Relaxed structures: W3MoO12

The amount of N in W3MoO12 was varied, by putting it in place of one O atom (site 6 of 6) in cells of 32 and 16 atoms. In each cell the atoms and the lattice relaxed.

N substituting for O (site 6 of 6) in W3MoO12 (P4), 4.17% N, spin-polarized, relaxed in PBEsol (VASP):
{"group": "I4", "cell": {"a": 7.432, "c": 15.773}, "sites": [["Mo", "4b", 0, 0.5, 0.3579], ["N", "2a", 0, 0, 0.0056], ["O", "2a", 0, 0, 0.2546], ["O", "2a", 0, 0, 0.5024], ["O", "2a", 0, 0, 0.7515], ["O", "4b", 0, 0.5, 0.2475], ["O", "4b", 0, 0.5, 0.4972], ["O", "8c", 0.0414, 0.2513, 0.3746], ["O", "8c", 0.042, 0.2517, 0.8752], ["O", "8c", 0.044, 0.7497, 0.6247], ["O", "8c", 0.0445, 0.7495, 0.1261], ["W", "2a", 0, 0, 0.141], ["W", "2a", 0, 0, 0.3898], ["W", "2a", 0, 0, 0.6397], ["W", "2a", 0, 0, 0.891], ["W", "4b", 0, 0.5, 0.1085]]}

N substituting for O (site 6 of 6) in W3MoO12 (P4), 8.33% N, spin-polarized, relaxed in PBEsol (VASP):
16
Lattice="-5.2801 0 0 0 -5.2801 0 0 0 7.8962" pbc="T T T"
N -2.64 -2.64 0.072
W 0 0 1.72
O -3.757 -4.17 1.979
O -1.11 -3.757 1.979
O -4.17 -1.523 1.979
O -1.523 -1.11 1.979
W -2.64 -2.64 2.204
O 0 0 3.906
O -2.64 -2.64 3.987
Mo 0 0 5.657
O -1.495 -4.157 5.923
O -4.157 -3.785 5.923
O -1.124 -1.495 5.923
O -3.785 -1.124 5.923
W -2.64 -2.64 6.158
O 0 0 7.858
